Orthorhombic NaAuCu2Hg2I8 from first principles

NaAuCu2Hg2I8 was derived from AgCuHgI4 (P222; itself made from Cu2HgI4 by substitution) by replacing Ag by Au, then replacing 50% of the Au by Na in an ordered pattern.

How was it computed?
The geometry is from PBE (VASP, 500 eV cutoff) under symmetry constraints. Single-point runs followed with the hybrid HSE06 (VASP). Values from the machine-learned potential MACE-MPA-0 follow a separate relaxation.

Computing times, on virtual CPUs of a shared server
Method | k-points | One run
PBE (VASP) | 4×4×4 | not given
r2SCAN+D3(BJ) (GPAW) | 4×4×4 | 19 min on 8 CPUs
HSE06 (VASP) | 2×2×2 | not given
MACE-MPA-0 | n/a | under 1 s on 1 CPU
One run is the wall time to compute the 14-atom cell from scratch, at fixed geometry with those k-points, plus any analysis of its bands, orbitals and charges, which differs between methods.

Spin-orbit coupling is left out of the properties listed below, though the crystal holds Hg and I. The formation energy's elemental references include the I2 molecule.

Where are the atoms?
The crystal is orthorhombic, F222 (No. 22), with a = 12.596 Å, b = 12.895 Å, c = 13.387 Å. Its sites are Cu 8f (0, 0.2483, 0); Na 4c (1/4, 1/4, 1/4); Au 4d (1/4, 1/4, 3/4); I 16k (0.1160, 0.1346, 0.6197), 16k (0.1061, 0.1230, 0.1188); Hg 8e (0.2493, 0, 0). Na has 4 I at 3.01 Å; Cu has 4 I at 2.63 to 2.64 Å; Hg has 4 I at 2.88 to 2.91 Å.

What does the calculation predict?
Band gap (eV): PBE gives 0.53, HSE06 gives 1.51
Formation energy (eV/atom): PBE gives −0.450, MACE-MPA-0 gives −0.485
Volume per atom (Å³): PBE gives 38.83, MACE-MPA-0 gives 38.99
Harmonic-mean electron mass (m_e): PBE gives 0.179
Harmonic-mean hole mass (m_e): PBE gives 0.50

In PBE the gap is direct in this ordered cell; the valence edge is mainly I p and Cu d.

What is known of its stability?
At 0 K, MACE-MPA-0 finds a vibration that is very soft or unstable. Its PBE energy of mixing from AuCuHgI4 and NaCuHgI4 in the P222 structure is +6 meV/atom.